Ba5SrLa2Cd8 (I4/mmm)

This crystal was modelled from Sr3LaIn4 (P4/mmm) by replacing 83.3% of the Sr by Ba in an ordered pattern, then replacing In by Cd.

How was it computed?
The DFT code relaxed the cell in r2SCAN, with the DFT code's soft PAW datasets, plane waves to 500 eV, Gaussian smearing of 0.1 eV. A copy was also relaxed with the hybrid HSE06, PBEsol and the machine-learned potential PET-MAD-S 1.6.

Computing times, on virtual CPUs of a shared AMD EPYC server
Method | k-points | One run
r2SCAN | 5×5×5 | 1.7 min on 2 CPUs
PBEsol | 5×5×5 | 79 s on 1 CPU
r2SCAN+SOC | 5×5×5 | 2.4 min on 6 CPUs
HSE06 | 5×5×5 | 65 s on 16 CPUs
HSE12 | 5×5×5 | 66 s on 16 CPUs
PET-MAD-S 1.6 | n/a | under 1 s on 1 CPU
One run is the wall time to compute the 16-atom cell from scratch, at fixed geometry with those k-points, plus any analysis of its bands, orbitals and charges, which differs between methods.

HSE06 tends to make a metal's bands too wide and its moments too large, so a GGA is often nearer to measurement. The density of states is a broadened average over interpolated bands, and can be 20% or more from the value at the Fermi level itself.

What does the calculation predict?
Property | r2SCAN | HSE06 | PBEsol | PET-MAD-S 1.6
Formation energy (eV/atom) | −0.347 | −0.324 | −0.302 | −0.351
Volume per atom (Å³) | 35.22 | 35.96 | 33.23 | 34.68
Bulk modulus (GPa) | n/a | n/a | n/a | 29
Density of states within 0.4 eV of E_F (states/eV per atom) | 0.83 | 0.74 | 0.83 | n/a
Highest phonon at Γ (cm⁻¹) | n/a | n/a | 110 | 111

It has no band gap in r2SCAN, and the states at the Fermi level are mainly La d, Cd p and Ba d. It has none in HSE06 or HSE12 either.

What is known of its stability?
At 0 K, PBEsol finds a vibration that is very soft or unstable.

Where are the atoms?
Tetragonal, I4/mmm (No. 139), with a = 5.816 Å, c = 33.314 Å
Sr 2a (0, 0, 0)
Ba 2b (0, 0, 1/2), 4e (0, 0, 0.1273), 4e (0, 0, 0.3713)
Cd 8g (0, 1/2, 0.0607), 8g (0, 1/2, 0.1976)
La 4e (0, 0, 0.2499)